Magnetic moments of Mn5Zn5B2 (C2)

The starting structure is that of Pd5Cu5B2 (F-43m), with Cu replaced by Mn, and Pd replaced by Zn.

VASP relaxed the atoms and the lattice in PBE, with PBE PAW potentials (B, Mn_pv, Zn), a 520 eV cutoff, Gaussian smearing of 0.1 eV and 5×5×5 k-points along the computed cell's own vectors. The spins are collinear and spin–orbit coupling is left out, so no moment has an orbital part. An atom's moment is the part within a sphere round it, so the atoms' moments needn't add up to the cell's. In a test, such moments on V to Ni lay typically 0.2 to 0.4 μB from measured ordered moments. In a test, a search of spin orders like the one below ended with antiparallel spins for three in four known antiferromagnets, and with parallel ones for seven in eight ferromagnets.

Computing times, on virtual CPUs of a shared Intel Xeon server
Method | k-points | Work | Runs | Total CPU time
PBE (VASP) | 5×5×5 | 1 cell of 24 atoms, relaxed | 40 | 63 h
A total includes any relaxation, mostly from another method's geometry, and further runs for band edges, spin states, other properties or references, whose cells and meshes can differ.

A machine-learned potential finds that the relaxed structure, once disturbed, distorts and gains about 51 meV per atom or more. The PBE formation energy is against the pure elements, each relaxed by the same method, and has no fitted corrections. In a test on known compounds, such values lay typically 0.05 eV per atom from measured enthalpies, and over 0.18 in one case of ten.

The crystal is monoclinic (C2). Its 24-atom cell in extended XYZ format, in Å:
24
Lattice="0.0569 5.3947 5.2915 5.3262 0 5.3484 5.2693 5.3947 0.0569" pbc="T T T"
B 4.413 6.782 6.627
B 3.948 4.078 4.565
B 6.705 4.078 6.132
B 6.239 6.782 4.07
Mn 8.539 5.107 5.484
Mn 5.326 8.296 5.348
Mn 2.113 5.107 5.213
Mn 5.326 2.61 5.348
Mn 5.312 5.495 9.169
Mn 5.341 5.495 1.527
Mn 8.962 7.299 7.079
Mn 8.846 8.866 9.032
Mn 7.132 8.866 7.013
Mn 7.017 7.299 8.966
Zn 4.657 2.993 2.724
Zn 2.663 4.897 2.674
Zn 0.669 2.993 2.625
Zn 2.663 0.555 2.674
Zn 2.731 2.353 4.649
Zn 2.595 2.353 0.7
Zn 6.252 4.583 4.004
Zn 6.491 6.305 6.495
Zn 4.161 6.305 4.202
Zn 4.4 4.583 6.693

Spin moments in μB, in the same order of atoms:
PBE: 0.05 0.01 0.01 0.05 −2.65 −2.29 −2.65 2.00 3.34 3.34 −2.60 2.52 2.52 −2.60 −0.01 0.03 −0.01 −0.02 0.01 0.01 −0.02 0.02 0.02 −0.02

Net spin moment of the 24-atom cell: PBE gives 1.19 μB
Formation energy: PBE gives 0.288 eV/atom
Volume: PBE gives 12.53 Å³ per atom

In PBE the state given has antiparallel spins that don't cancel, and no gap or one of under 0.1 eV. Its spins started with sizes of 4 μB on Mn. The crystal was first relaxed from a start with parallel spins, and two other patterns of signs were then tried at that geometry. The lower lay 99 meV per atom of Mn below the first state, so it was relaxed in its turn and is the one given. The first had parallel spins, with a net moment of 21.26 μB for this cell. An order that wasn't tried may lie lower. The relaxation kept the symmetry of the atoms and their starting spins. Any distortions of under 0.02 Å were then averaged out. The crystal started in the space group F-43m and ended in C2. That change may belong to this one state at 0 K, and need not be seen in a sample.

As the formation energy is positive, the crystal is unstable against its elements in this method.